Relaxed structures: Cu2Cd3P10

A uniaxial stress strained Cu2Cd3P10 along [1-100]. Positive strain is tensile. Indices refer to the conventional cell of the ordered crystal (R3m). On the cubic axes of the simpler crystal in which Cu and Cd aren't told apart, [1-100] is of the type <211>. The atoms and the rest of the lattice relaxed, so that the only stress is the imposed one.

Cu2Cd3P10 (R3m), relaxed in PBEsol (VASP):
{"group": "R3m", "cell": {"a": 7.386, "c": 17.964}, "sites": [["Cd", "9b", 0.2064, 0.4129, 0.1976], ["Cu", "3a", 0, 0, 0.0018], ["Cu", "3a", 0, 0, 0.3906], ["P", "3a", 0, 0, 0.8741], ["P", "9b", 0.0027, 0.5014, 0.007], ["P", "9b", 0.0076, 0.5038, 0.3758], ["P", "9b", 0.0137, 0.5069, 0.4974]]}

Cu2Cd3P10 (R3m), -1% uniaxial strain along [1-100], relaxed in PBEsol (VASP):
{"group": "Cm", "cell": {"a": 12.664, "b": 7.413, "c": 7.352, "beta": 125.34}, "sites": [["Cd", "2a", 0.0972, 0.5, 0.406], ["Cd", "4b", 0.4058, 0.1896, 0.406], ["Cu", "2a", 0.1098, 0.5, 0.8266], ["Cu", "2a", 0.4978, 0.5, 0.9958], ["P", "2a", 0.0075, 0, 0.508], ["P", "2a", 0.1251, 0, 0.3783], ["P", "2a", 0.1271, 0, 0.872], ["P", "2a", 0.4955, 0, 0.9794], ["P", "4b", 0.2417, 0.2516, 0.9787], ["P", "4b", 0.2496, 0.2384, 0.5092], ["P", "4b", 0.3728, 0.2437, 0.8731]]}

Cu2Cd3P10 (R3m), -0.5% uniaxial strain along [1-100], relaxed in PBEsol (VASP):
{"group": "Cm", "cell": {"a": 12.704, "b": 7.399, "c": 7.352, "beta": 125.24}, "sites": [["Cd", "2a", 0.0966, 0.5, 0.7866], ["Cd", "4b", 0.4057, 0.19, 0.4048], ["Cu", "2a", 0.1096, 0.5, 0.3917], ["Cu", "2a", 0.498, 0.5, 0.0008], ["P", "2a", 0.0085, 0, 0.5091], ["P", "2a", 0.1255, 0, 0.8731], ["P", "2a", 0.1276, 0, 0.3829], ["P", "2a", 0.4949, 0, 0.0106], ["P", "4b", 0.242, 0.2518, 0.5052], ["P", "4b", 0.2494, 0.2391, 0.9902], ["P", "4b", 0.3725, 0.244, 0.8723]]}

Cu2Cd3P10 (R3m), +0.5% uniaxial strain along [1-100], relaxed in PBEsol (VASP):
{"group": "Cm", "cell": {"a": 12.72, "b": 7.373, "c": 7.351, "beta": 124.65}, "sites": [["Cd", "2a", 0.0953, 0.5, 0.7827], ["Cd", "4b", 0.4054, 0.1907, 0.4033], ["Cu", "2a", 0.1092, 0.5, 0.3895], ["Cu", "2a", 0.4984, 0.5, 0.0029], ["P", "2a", 0.0104, 0, 0.5131], ["P", "2a", 0.1263, 0, 0.8751], ["P", "2a", 0.1284, 0, 0.3841], ["P", "2a", 0.4939, 0, 0.0089], ["P", "4b", 0.2425, 0.2523, 0.5061], ["P", "4b", 0.249, 0.2403, 0.9907], ["P", "4b", 0.372, 0.2446, 0.8718]]}

Cu2Cd3P10 (R3m), +1% uniaxial strain along [1-100], relaxed in PBEsol (VASP):
{"group": "Cm", "cell": {"a": 12.728, "b": 7.359, "c": 7.351, "beta": 124.36}, "sites": [["Cd", "2a", 0.0947, 0.5, 0.781], ["Cd", "4b", 0.4053, 0.1911, 0.4026], ["Cu", "2a", 0.109, 0.5, 0.3885], ["Cu", "2a", 0.4986, 0.5, 0.0038], ["P", "2a", 0.0114, 0, 0.5149], ["P", "2a", 0.1267, 0, 0.8761], ["P", "2a", 0.1288, 0, 0.3846], ["P", "2a", 0.4933, 0, 0.008], ["P", "4b", 0.2428, 0.2526, 0.5065], ["P", "4b", 0.2489, 0.2409, 0.991], ["P", "4b", 0.3718, 0.2449, 0.8715]]}

Cu2Cd3P10 (R3m), +1% uniaxial strain along [1-100], other dimensions held, relaxed in PBEsol (VASP):
{"group": "Cm", "cell": {"a": 12.727, "b": 7.386, "c": 7.376, "beta": 124.5}, "sites": [["Cd", "2a", 0.0949, 0.5, 0.7815], ["Cd", "4b", 0.4052, 0.1908, 0.4025], ["Cu", "2a", 0.1097, 0.5, 0.3883], ["Cu", "2a", 0.4986, 0.5, 0.0039], ["P", "2a", 0.0107, 0, 0.5143], ["P", "2a", 0.1263, 0, 0.8753], ["P", "2a", 0.1285, 0, 0.3849], ["P", "2a", 0.4937, 0, 0.0083], ["P", "4b", 0.2428, 0.252, 0.507], ["P", "4b", 0.2488, 0.2404, 0.9905], ["P", "4b", 0.372, 0.2445, 0.8718]]}
